Relaxed structures: HgZnSSe

The amount of Te in HgZnSSe was varied, by putting it in place of one Se atom in cells of 32 and 16 atoms. In each cell the atoms and the lattice relaxed.

HgZnSSe (P2221), relaxed in PBEsol:
{"group": "P222_1", "cell": {"a": 5.711, "b": 5.811, "c": 5.709}, "sites": [["Hg", "2b", 0.2444, 0.5, 0], ["S", "2c", 0, 0.2242, 0.25], ["Se", "2d", 0.5, 0.2191, 0.75], ["Zn", "2a", 0.2305, 0, 0.5]]}

HgZnSSe (P2221), relaxed in r2SCAN+rVV10:
{"group": "P222_1", "cell": {"a": 5.71, "b": 5.846, "c": 5.712}, "sites": [["Hg", "2b", 0.2443, 0.5, 0], ["S", "2c", 0, 0.2227, 0.25], ["Se", "2d", 0.5, 0.219, 0.75], ["Zn", "2a", 0.2312, 0, 0.5]]}

Te substituting for Se in HgZnSSe (P2221), 12.5% Te, relaxed in HSE06:
32
Lattice="-5.8798 -5.809 -5.8115 5.8798 5.7946 -5.797 5.8798 -5.809 -5.8115" pbc="T T T"
Zn 5.877 -4.464 -15.948
Hg 2.92 -4.386 -13.083
Se 1.285 -8.72 -11.635
S 4.547 -5.794 -11.636
Se 1.325 -2.91 -11.591
Se 7.165 -2.913 -11.596
S 4.55 -0.046 -11.636
Hg 2.875 -7.182 -10.209
Zn -0.016 -4.469 -10.17
Zn 5.869 -4.475 -10.162
Hg 8.838 -1.466 -10.175
Zn 5.95 1.235 -10.239
Hg 2.95 -1.437 -10.136
Se -1.309 -8.714 -8.717
S 1.309 -5.79 -8.712
Se -1.294 -2.912 -8.71
Se 4.585 -2.912 -8.71
S 1.309 -0.033 -8.708
S 7.235 -0.044 -8.713
Zn -0.002 -7.169 -7.283
Hg 2.95 -4.386 -7.284
Zn 5.869 -1.348 -7.258
Hg -2.921 -4.357 -7.245
Zn -0.016 -1.354 -7.25
Hg 2.875 1.359 -7.211
S 4.55 -5.777 -5.784
Se 1.325 -2.913 -5.829
S 4.547 -0.03 -5.784
Hg 2.92 -1.438 -4.337
Te -1.293 -2.905 -2.906
S 1.355 0.029 -2.896
Zn 0.071 -1.25 -1.369

Te substituting for Se in HgZnSSe (P2221), 12.5% Te, relaxed in PBEsol:
32
Lattice="-5.8381 -5.7452 -5.7442 5.8381 5.7272 -5.7262 5.8381 -5.7452 -5.7442" pbc="T T T"
Zn 5.837 -4.422 -15.758
Hg 2.893 -4.343 -12.932
Se 1.261 -8.625 -11.498
S 4.525 -5.73 -11.501
Se 1.301 -2.88 -11.453
Se 7.1 -2.884 -11.461
S 4.527 -0.052 -11.499
Hg 2.855 -7.098 -10.091
Zn -0.017 -4.427 -10.053
Hg 8.777 -1.452 -10.058
Zn 5.908 1.21 -10.119
Zn 5.828 -4.434 -10.043
Hg 2.929 -1.42 -10.013
Se -1.286 -8.618 -8.616
S 1.289 -5.727 -8.61
Se -1.268 -2.882 -8.607
Se 4.571 -2.882 -8.607
S 7.174 -0.05 -8.611
S 1.289 -0.036 -8.604
Zn -0.001 -7.086 -7.201
Hg -2.899 -4.311 -7.157
Hg 2.929 -4.344 -7.201
Zn -0.017 -1.336 -7.162
Zn 5.827 -1.329 -7.171
Hg 2.855 1.335 -7.124
Se 1.301 -2.884 -5.762
S 4.527 -5.711 -5.715
S 4.525 -0.034 -5.714
Hg 2.893 -1.42 -4.283
Te -1.266 -2.873 -2.872
S 1.336 0.032 -2.86
Zn 0.07 -1.228 -1.352

Te substituting for Se in HgZnSSe (P2221), 12.5% Te, relaxed in r2SCAN:
32
Lattice="-5.8984 -5.7763 -5.7807 5.8984 5.7585 -5.7628 5.8984 -5.7763 -5.7807" pbc="T T T"
Zn 5.896 -4.442 -15.858
Hg 2.921 -4.366 -13.017
Se 1.273 -8.67 -11.57
S 4.582 -5.759 -11.575
S 4.585 -0.052 -11.573
Se 1.316 -2.895 -11.524
Se 7.171 -2.9 -11.534
Hg 2.886 -7.135 -10.156
Zn 5.97 1.222 -10.184
Zn 5.888 -4.454 -10.107
Zn -0.017 -4.447 -10.116
Hg 8.869 -1.464 -10.127
Hg 2.959 -1.426 -10.075
Se -1.299 -8.664 -8.671
S 1.292 -5.759 -8.665
Se -1.282 -2.897 -8.662
Se 4.616 -2.897 -8.662
S 7.239 -0.052 -8.667
S 1.292 -0.035 -8.659
Zn -0.002 -7.129 -7.247
Hg 2.959 -4.369 -7.25
Hg -2.928 -4.33 -7.197
Zn -0.017 -1.347 -7.209
Zn 5.888 -1.34 -7.217
Hg 2.886 1.341 -7.168
S 4.585 -5.742 -5.752
Se 1.316 -2.899 -5.801
S 4.582 -0.035 -5.749
Hg 2.921 -1.428 -4.307
Te -1.287 -2.888 -2.89
S 1.341 0.034 -2.876
Zn 0.072 -1.24 -1.36

Te substituting for Se in HgZnSSe (P2221), 12.5% Te, relaxed in r2SCAN+rVV10:
32
Lattice="-5.871 -5.7438 -5.7496 5.871 5.7251 -5.7309 5.871 -5.7438 -5.7496" pbc="T T T"
Zn 5.869 -4.417 -15.771
Hg 2.903 -4.343 -12.949
Se 1.266 -8.621 -11.507
S 4.56 -5.725 -11.515
Se 1.31 -2.879 -11.459
Se 7.137 -2.885 -11.472
S 4.563 -0.054 -11.51
Hg 2.874 -7.09 -10.106
Zn -0.018 -4.422 -10.062
Zn 5.859 -4.43 -10.051
Hg 8.829 -1.457 -10.076
Zn 5.944 1.214 -10.129
Hg 2.947 -1.412 -10.017
Se -1.293 -8.616 -8.624
S 1.286 -5.727 -8.619
Se -1.275 -2.881 -8.615
Se 4.596 -2.881 -8.615
S 7.207 -0.055 -8.621
S 1.286 -0.036 -8.611
Zn -0.002 -7.09 -7.209
Hg 2.947 -4.35 -7.213
Hg -2.913 -4.305 -7.155
Zn -0.018 -1.34 -7.168
Zn 5.859 -1.333 -7.179
Hg 2.874 1.328 -7.124
Se 1.31 -2.884 -5.772
S 4.563 -5.708 -5.72
S 4.56 -0.038 -5.715
Hg 2.903 -1.42 -4.281
Te -1.28 -2.872 -2.875
S 1.336 0.036 -2.859
Zn 0.073 -1.233 -1.351

Te substituting for Se in HgZnSSe (P2221), 25% Te, relaxed in HSE06:
16
Lattice="0 5.8443 5.8482 0 -5.8147 5.8186 5.909 0.0148 5.8334" pbc="T T T"
S 1.341 0.007 2.909
Zn 0.05 -1.264 4.436
Hg 2.903 1.403 4.405
Se 1.313 -2.9 5.826
S 4.58 0.015 5.833
Se 1.313 2.93 5.841
Zn 0.05 1.294 7.231
Hg 2.903 -1.373 7.262
Zn 5.901 1.363 7.29
Hg 2.949 4.394 7.312
Te 4.611 -2.893 8.743
S 1.341 0.023 8.758
Se 4.608 2.937 8.758
Hg 2.949 1.48 10.203
S 4.561 0.03 11.667
Zn 5.901 -1.304 16.044

Te substituting for Se in HgZnSSe (P2221), 25% Te, relaxed in PBEsol:
16
Lattice="0 5.7864 5.7801 0 -5.7461 5.7398 5.8681 0.0202 5.76" pbc="T T T"
S 1.322 0.012 2.872
Zn 0.048 -1.238 4.381
Hg 2.881 1.385 4.356
Se 1.29 -2.864 5.748
S 4.563 0.02 5.76
Se 1.29 2.904 5.772
Zn 0.048 1.278 7.139
Hg 2.881 -1.345 7.164
Zn 5.86 1.354 7.2
Hg 2.926 4.36 7.227
Te 4.595 -2.853 8.63
S 1.322 0.029 8.648
Se 4.594 2.913 8.65
Hg 2.926 1.467 10.073
S 4.536 0.04 11.52
Zn 5.86 -1.273 15.84

Te substituting for Se in HgZnSSe (P2221), 25% Te, relaxed in r2SCAN:
16
Lattice="0 5.8127 5.8195 0 -5.7767 5.7834 5.9286 0.018 5.8014" pbc="T T T"
S 1.326 0.004 2.891
Zn 0.047 -1.254 4.411
Hg 2.909 1.387 4.381
Se 1.303 -2.878 5.793
S 4.62 0.018 5.801
Se 1.303 2.914 5.81
Hg 2.909 -1.351 7.222
Zn 0.047 1.29 7.192
Zn 5.923 1.356 7.25
Hg 2.96 4.369 7.273
Te 4.631 -2.87 8.693
S 1.326 0.032 8.712
Se 4.645 2.924 8.711
Hg 2.96 1.48 10.149
S 4.597 0.036 11.603
Zn 5.923 -1.284 15.956

Te substituting for Se in HgZnSSe (P2221), 25% Te, relaxed in r2SCAN+rVV10:
16
Lattice="0 5.7801 5.7882 0 -5.7427 5.7507 5.9015 0.0187 5.7695" pbc="T T T"
S 1.321 0.004 2.874
Zn 0.047 -1.247 4.386
Hg 2.894 1.374 4.36
Se 1.297 -2.861 5.76
S 4.6 0.019 5.769
Se 1.297 2.899 5.779
Hg 2.894 -1.337 7.179
Zn 0.047 1.284 7.153
Zn 5.897 1.351 7.21
Hg 2.947 4.348 7.234
Te 4.607 -2.853 8.645
S 1.321 0.034 8.665
Se 4.626 2.909 8.664
Hg 2.947 1.47 10.093
S 4.573 0.037 11.539
Zn 5.897 -1.276 15.867
